Crystal record: Cs2PbSnF6 (P4/mmm)

The starting structure is that of CsPbI3 (Pm-3m), with I replaced by F and half of the Pb replaced by Sn in one ordered arrangement.

How was it computed?
r2SCAN: meta-GGA DFT (VASP), gave the structure
HSE06@PBE: hybrid DFT (GPAW), at the r2SCAN geometry
PBEsol: plane-wave DFT (GPAW), relaxed for itself

Computing times, on virtual CPUs of a shared Intel Xeon server
Method | k-points | One run
r2SCAN (VASP) | 5×5×3 | not given
r2SCAN (GPAW) | 5×5×3 | 3.5 min on 2 CPUs
PBEsol (GPAW) | 5×5×3 | 1.7 min on 2 CPUs
mBJ (VASP) | 5×5×3 | not given
HSE06@PBE (GPAW) | 3×3×2 | 2 min on 2 CPUs
One run is the wall time to compute the 10-atom cell from scratch, at fixed geometry with those k-points, plus any analysis of its bands, orbitals and charges, which differs between methods.

A machine-learned potential finds that this structure, once disturbed, distorts and gains at least 22 meV per atom. Spin-orbit coupling is left out of the properties listed below, though the crystal holds Pb.

Where are the atoms?
The crystal is tetragonal (P4/mmm). Its primitive cell in POSCAR format:
Cs2PbSnF6
1.0
4.7888 0 0
0 4.7888 0
0 0 9.549
F Sn Cs Pb
6 1 2 1
Direct
0 0.5 0
0.5 0 0
0 0 0.2448
0 0.5 0.5
0.5 0 0.5
0 0 0.7552
0 0 0
0.5 0.5 0.2465
0.5 0.5 0.7535
0 0 0.5

Sn has 6 F at 2.34 to 2.39 Å; Pb has 6 F at 2.39 to 2.44 Å.

What does the calculation predict?
Property | r2SCAN | HSE06@PBE | PBEsol
Band gap (eV) | 2.23 | 2.78 | 1.74
Formation energy (eV/atom) | −2.661 | n/a | −2.462
Volume per atom (Å³) | 21.90 | n/a | 21.55
Harmonic-mean electron mass (m_e) | 0.399 | n/a | 0.367
Harmonic-mean hole mass (m_e) | 0.31 | n/a | 0.26

In r2SCAN the gap is direct; the valence edge is mainly F p and Sn s; the conduction edge is mainly Sn p and Pb p.

What is known of its stability?
At 0 K, the machine-learned potential SevenNet-0 finds it unstable, with imaginary vibration at the zone centre (down to 183i cm⁻¹).